Computed properties of ZrW2MoN4 (P3m1)

The starting structure is that of MoN (P6_3/mmc), with 1/2 of the Mo replaced by W and 1/4 of the Mo replaced by Zr in one ordered arrangement.

We optimised the atoms and lattice with plane-wave r2SCAN in VASP, keeping the symmetry. For comparison we relaxed it with PBEsol (VASP) and the machine-learned potential PET-OMAD-S.

Computing times, on virtual CPUs of a shared Intel Xeon server
Method | k-points | One run
r2SCAN (VASP) | 14×14×3 | not given
r2SCAN (GPAW) | 14×14×3 | 3.1 min on 6 CPUs
PBEsol (VASP) | 14×14×3 | not given
LAK (VASP) | 14×14×3 | not given
PET-OMAD-S | n/a | under 1 s on 1 CPU
One run is the wall time to compute the 8-atom cell from scratch, at fixed geometry with those k-points, plus any analysis of its bands, orbitals and charges, which differs between methods.

A machine-learned potential finds that this structure, once disturbed, distorts and gains at least 12 meV per atom. The density of states is a broadened average over interpolated bands, and can be 20% or more from the value at the Fermi level itself.

{"space_group": "P3m1 (No. 156)", "abc_angstrom": [2.894, 2.894, 11.649], "angles": [90, 90, 120], "sites": [["N", "1c", 0.6667, 0.3333, 0.1302], ["N", "1b", 0.3333, 0.6667, 0.3711], ["N", "1c", 0.6667, 0.3333, 0.613], ["N", "1b", 0.3333, 0.6667, 0.887], ["Zr", "1a", 0, 0, 0.7511], ["Mo", "1a", 0, 0, 0.0038], ["W", "1a", 0, 0, 0.2483], ["W", "1a", 0, 0, 0.4953]]}

At 0 K, PET-OMAD-S finds it unstable, with imaginary vibration in a supercell of 32 atoms (down to 138i cm⁻¹).

Formation energy (eV/atom): r2SCAN gives −0.622, PBEsol gives −0.737, PET-OMAD-S gives −0.718
Volume per atom (Å³): r2SCAN gives 10.56, PBEsol gives 10.37, PET-OMAD-S gives 10.38
Bulk modulus (GPa): PET-OMAD-S gives 323
Density of states at E_F (states/eV per atom): r2SCAN gives 0.35, PBEsol gives 0.36

It has no band gap in r2SCAN, and the states at the Fermi level are mainly W d and Mo d. Local-orbital PBEsol in the program SIESTA disagrees on the formation energy, giving −0.963 eV/atom.